Relaxed structures: W3Mo

In W3Mo, every Mo atom was replaced by Ti, Nb or Ag. Each began in the structure of W3Mo, and the atoms and the lattice relaxed within its symmetry.

W3Mo (Cmmm), relaxed in PBEsol (VASP):
{"group": "Cmmm", "cell": {"a": 3.145, "b": 4.454, "c": 8.927}, "sites": [["Mo", "2b", 0, 0.5, 0], ["W", "2c", 0, 0.5, 0.5], ["W", "4k", 0, 0, 0.2492]]}

W3Mo (Cmmm), relaxed in PW91 (SIESTA):
{"group": "Cmmm", "cell": {"a": 3.176, "b": 4.5, "c": 9.007}, "sites": [["Mo", "2b", 0, 0.5, 0], ["W", "2c", 0, 0.5, 0.5], ["W", "4k", 0, 0, 0.2495]]}

W3Ti (Cmmm), relaxed in PBEsol (VASP):
{"group": "Cmmm", "cell": {"a": 3.153, "b": 4.479, "c": 8.884}, "sites": [["Ti", "2b", 0, 0.5, 0], ["W", "2c", 0, 0.5, 0.5], ["W", "4k", 0, 0, 0.2511]]}

W3Nb (Cmmm), relaxed in PW91 (SIESTA):
{"group": "Cmmm", "cell": {"a": 3.205, "b": 4.541, "c": 9.107}, "sites": [["Nb", "2b", 0, 0.5, 0], ["W", "2c", 0, 0.5, 0.5], ["W", "4k", 0, 0, 0.2555]]}

W3Ag (Cmmm), relaxed in PBEsol (VASP):
{"group": "Cmmm", "cell": {"a": 3.184, "b": 4.387, "c": 9.116}, "sites": [["Ag", "2b", 0, 0.5, 0], ["W", "2c", 0, 0.5, 0.5], ["W", "4k", 0, 0, 0.2582]]}

W3Ti (Cmmm), held on the lattice of W3Mo, relaxed in PBEsol (VASP):
{"group": "Cmmm", "cell": {"a": 3.145, "b": 4.454, "c": 8.927}, "sites": [["Ti", "2b", 0, 0.5, 0], ["W", "2c", 0, 0.5, 0.5], ["W", "4k", 0, 0, 0.2511]]}
